Computed properties of Al2TaPO8 (P2)

Al2TaPO8 was modelled from Sc2TaNbO8 (P2; itself made from LuTaO4 by substitution) by replacing Sc by Al, then replacing Nb by P.

Structure relaxed by r2SCAN in the program VASP. Relaxed separately: PBEsol (VASP) and the machine-learned potential PET-OMAD-S.

Computing times, on virtual CPUs of a shared server
Method | k-points | Work | Runs | Total CPU time
r2SCAN (VASP) | 6×5×6 | 6 cells of 12 atoms, relaxed | 52 | 2.2 h
PBEsol (VASP) | 6×5×6 | 6 cells of 12 atoms, relaxed | 59 | 98 min
r2SCAN+rVV10 (VASP) | 6×5×6 | 6 cells of 12 atoms, fixed geometry | 30 | 96 min
PET-OMAD-S | n/a | 6 cells of 12 atoms, relaxed, some with phonons and elastic constants | 267 | 2.4 min
This crystal was computed as one of a series. A total includes any relaxation, mostly from another method's geometry, and further runs for band edges, spin states, other properties or references, whose cells and meshes can differ.

The formation energy's elemental references include orthorhombic P.

The crystal is monoclinic (P2). Its primitive cell in POSCAR format:
Al2TaPO8
1.0
-0.0593 0 -4.3567
0 5.2642 0
4.7103 0 -0.0431
O Al P Ta
8 2 1 1
Direct
0.7168 0.3719 0.7001
0.2832 0.3719 0.2999
0.2733 0.5944 0.8457
0.7267 0.5944 0.1543
0.2034 0.8908 0.3299
0.7966 0.8908 0.6701
0.739 0.1273 0.1578
0.261 0.1273 0.8422
0 0.17 0.5
0 0.8533 0
0.5 0.3285 0
0.5 0.6794 0.5

Ta has 6 O at 1.88 to 2.10 Å; Al has 6 O at 1.80 to 1.98 Å; P has 6 O at 1.66 to 1.86 Å.

At 0 K, PET-OMAD-S finds no imaginary vibration at the zone centre.

Property | r2SCAN | PBEsol | PET-OMAD-S
Band gap (eV) | 4.08 | 3.51 | n/a
Formation energy (eV/atom) | −2.861 | −2.710 | n/a
Volume per atom (Å³) | 9.00 | 9.04 | 9.05
Bulk modulus (GPa) | n/a | n/a | 236
Harmonic-mean hole mass (m_e) | 1.77 | 1.76 | n/a

In r2SCAN the gap is nearly direct; the valence edge is mainly O p; the conduction edge is mainly Ta d.